Relaxed structures: Ga2Al2NP3

In Ga2Al2NP3, every Ga atom was replaced by B or In. Each began in the structure of Ga2Al2NP3, and the atoms and the lattice relaxed within its symmetry.

Ga2Al2NP3 (C2), relaxed in PBEsol (our DFT code):
{"group": "C2", "cell": {"a": 11.529, "b": 5.202, "c": 5.212, "beta": 116.82}, "sites": [["Al", "4c", 0.1104, 0.3389, 0.3963], ["Ga", "4c", 0.1158, 0.9071, 0.8347], ["N", "2b", 0, 0.1321, 0.5], ["P", "2a", 0, 0.6264, 0], ["P", "4c", 0.2498, 0.6247, 0.7454]]}

Ga2Al2NP3 (C2), relaxed in vdW-DF3-opt2 (Quantum ESPRESSO):
{"group": "C2", "cell": {"a": 11.585, "b": 5.224, "c": 5.235, "beta": 116.74}, "sites": [["Al", "4c", 0.1106, 0.3395, 0.3962], ["Ga", "4c", 0.1163, 0.9066, 0.8358], ["N", "2b", 0, 0.134, 0.5], ["P", "2a", 0, 0.6249, 0], ["P", "4c", 0.2498, 0.6245, 0.7442]]}

B2Al2NP3 (C2), relaxed in PBEsol (our DFT code):
{"group": "C2", "cell": {"a": 10.065, "b": 4.848, "c": 4.858, "beta": 117.11}, "sites": [["Al", "4c", 0.1126, 0.6699, 0.8335], ["B", "4c", 0.1093, 0.0895, 0.4025], ["N", "2b", 0, 0.9302, 0.5], ["P", "2a", 0, 0.3078, 0], ["P", "4c", 0.2471, 0.3717, 0.6886]]}

B2Al2NP3 (C2), relaxed in r2SCAN (our DFT code):
{"group": "C2", "cell": {"a": 10.163, "b": 4.843, "c": 4.86, "beta": 116.78}, "sites": [["Al", "4c", 0.1129, 0.6693, 0.8331], ["B", "4c", 0.11, 0.0902, 0.4018], ["N", "2b", 0, 0.9266, 0.5], ["P", "2a", 0, 0.3118, 0], ["P", "4c", 0.2475, 0.3713, 0.6928]]}

B2Al2NP3 (C2), relaxed in vdW-DF3-opt2 (Quantum ESPRESSO):
{"group": "C2", "cell": {"a": 10.146, "b": 4.86, "c": 4.868, "beta": 116.92}, "sites": [["Al", "4c", 0.113, 0.669, 0.8334], ["B", "4c", 0.1098, 0.09, 0.4024], ["N", "2b", 0, 0.9291, 0.5], ["P", "2a", 0, 0.3103, 0], ["P", "4c", 0.2475, 0.3714, 0.6909]]}

In2Al2NP3 (C2), relaxed in HSE06 (our DFT code):
{"group": "C2", "cell": {"a": 11.872, "b": 5.444, "c": 5.439, "beta": 115.89}, "sites": [["Al", "4c", 0.1084, 0.3437, 0.3958], ["In", "4c", 0.1185, 0.9072, 0.8432], ["N", "2b", 0, 0.1605, 0.5], ["P", "2a", 0, 0.5948, 0], ["P", "4c", 0.2496, 0.6215, 0.7151]]}

In2Al2NP3 (C2), relaxed in PBEsol (our DFT code):
{"group": "C2", "cell": {"a": 11.869, "b": 5.434, "c": 5.43, "beta": 116.0}, "sites": [["Al", "4c", 0.1083, 0.3435, 0.3956], ["In", "4c", 0.1186, 0.9071, 0.8434], ["N", "2b", 0, 0.1598, 0.5], ["P", "2a", 0, 0.5955, 0], ["P", "4c", 0.2495, 0.6218, 0.7146]]}

In2Al2NP3 (C2), relaxed in r2SCAN (our DFT code):
{"group": "C2", "cell": {"a": 11.885, "b": 5.453, "c": 5.447, "beta": 115.9}, "sites": [["Al", "4c", 0.1085, 0.3439, 0.3956], ["In", "4c", 0.1185, 0.9067, 0.8432], ["N", "2b", 0, 0.1621, 0.5], ["P", "2a", 0, 0.5942, 0], ["P", "4c", 0.2497, 0.6212, 0.7147]]}

In2Al2NP3 (C2), relaxed in vdW-DF3-opt2 (Quantum ESPRESSO):
{"group": "C2", "cell": {"a": 11.921, "b": 5.465, "c": 5.46, "beta": 115.99}, "sites": [["Al", "4c", 0.1086, 0.3438, 0.3955], ["In", "4c", 0.1187, 0.9069, 0.8434], ["N", "2b", 0, 0.1617, 0.5], ["P", "2a", 0, 0.594, 0], ["P", "4c", 0.2496, 0.6214, 0.7137]]}

In2Al2NP3 (C2), held on the lattice of Ga2Al2NP3, relaxed in HSE06 (our DFT code):
{"group": "C2", "cell": {"a": 11.548, "b": 5.21, "c": 5.218, "beta": 116.72}, "sites": [["Al", "4c", 0.1078, 0.3424, 0.3965], ["In", "4c", 0.1187, 0.9059, 0.8453], ["N", "2b", 0, 0.158, 0.5], ["P", "2a", 0, 0.5949, 0], ["P", "4c", 0.249, 0.6253, 0.7103]]}

In2Al2NP3 (C2), held on the lattice of Ga2Al2NP3, relaxed in PBEsol (our DFT code):
{"group": "C2", "cell": {"a": 11.529, "b": 5.202, "c": 5.212, "beta": 116.83}, "sites": [["Al", "4c", 0.1075, 0.342, 0.3964], ["In", "4c", 0.1191, 0.9058, 0.8471], ["N", "2b", 0, 0.1561, 0.5], ["P", "2a", 0, 0.5954, 0], ["P", "4c", 0.2486, 0.6265, 0.7089]]}

In2Al2NP3 (C2), held on the lattice of Ga2Al2NP3, relaxed in r2SCAN (our DFT code):
{"group": "C2", "cell": {"a": 11.552, "b": 5.208, "c": 5.218, "beta": 116.73}, "sites": [["Al", "4c", 0.108, 0.3427, 0.3962], ["In", "4c", 0.1187, 0.9053, 0.8452], ["N", "2b", 0, 0.1595, 0.5], ["P", "2a", 0, 0.5947, 0], ["P", "4c", 0.2491, 0.6249, 0.7102]]}

In2Al2NP3 (C2), held on the lattice of Ga2Al2NP3, relaxed in vdW-DF3-opt2 (Quantum ESPRESSO):
{"group": "C2", "cell": {"a": 11.585, "b": 5.225, "c": 5.235, "beta": 116.74}, "sites": [["Al", "4c", 0.108, 0.3426, 0.396], ["In", "4c", 0.119, 0.9057, 0.8459], ["N", "2b", 0, 0.1582, 0.5], ["P", "2a", 0, 0.5945, 0], ["P", "4c", 0.2489, 0.6253, 0.7091]]}
